Relaxed structures: Ag7In

In Ag7In, one In atom in 4 was replaced by Mg, Zn or Sn. All runs used one cell of 32 atoms, in which the atoms and the lattice relaxed.

Mg substituting for In in Ag7In (Fm-3m), 1 in 4, relaxed in r2SCAN:
{"group": "Pm-3m", "cell": {"a": 8.274}, "sites": [["Ag", "1a", 0, 0, 0], ["Ag", "3c", 0, 0.5, 0.5], ["Ag", "12i", 0, 0.2504, 0.2504], ["Ag", "12j", 0.2522, 0.2522, 0.5], ["In", "3d", 0, 0, 0.5], ["Mg", "1b", 0.5, 0.5, 0.5]]}

Mg substituting for In in Ag7In (Fm-3m), 1 in 4, relaxed in PBEsol:
{"group": "Pm-3m", "cell": {"a": 8.178}, "sites": [["Ag", "1a", 0, 0, 0], ["Ag", "3c", 0, 0.5, 0.5], ["Ag", "12i", 0, 0.2504, 0.2504], ["Ag", "12j", 0.252, 0.252, 0.5], ["In", "3d", 0, 0, 0.5], ["Mg", "1b", 0.5, 0.5, 0.5]]}

Zn substituting for In in Ag7In (Fm-3m), 1 in 4, relaxed in r2SCAN:
{"group": "Pm-3m", "cell": {"a": 8.254}, "sites": [["Ag", "1a", 0, 0, 0], ["Ag", "3c", 0, 0.5, 0.5], ["Ag", "12i", 0, 0.2509, 0.2509], ["Ag", "12j", 0.2544, 0.2544, 0.5], ["In", "3d", 0, 0, 0.5], ["Zn", "1b", 0.5, 0.5, 0.5]]}

Zn substituting for In in Ag7In (Fm-3m), 1 in 4, relaxed in PBEsol:
{"group": "Pm-3m", "cell": {"a": 8.159}, "sites": [["Ag", "1a", 0, 0, 0], ["Ag", "3c", 0, 0.5, 0.5], ["Ag", "12i", 0, 0.2508, 0.2508], ["Ag", "12j", 0.2541, 0.2541, 0.5], ["In", "3d", 0, 0, 0.5], ["Zn", "1b", 0.5, 0.5, 0.5]]}

Sn substituting for In in Ag7In (Fm-3m), 1 in 4, relaxed in r2SCAN:
{"group": "Pm-3m", "cell": {"a": 8.296}, "sites": [["Ag", "1a", 0, 0, 0], ["Ag", "3c", 0, 0.5, 0.5], ["Ag", "12i", 0, 0.2498, 0.2498], ["Ag", "12j", 0.2491, 0.2491, 0.5], ["In", "3d", 0, 0, 0.5], ["Sn", "1b", 0.5, 0.5, 0.5]]}

Sn substituting for In in Ag7In (Fm-3m), 1 in 4, relaxed in PBEsol:
{"group": "Pm-3m", "cell": {"a": 8.197}, "sites": [["Ag", "1a", 0, 0, 0], ["Ag", "3c", 0, 0.5, 0.5], ["Ag", "12i", 0, 0.2499, 0.2499], ["Ag", "12j", 0.2493, 0.2493, 0.5], ["In", "3d", 0, 0, 0.5], ["Sn", "1b", 0.5, 0.5, 0.5]]}
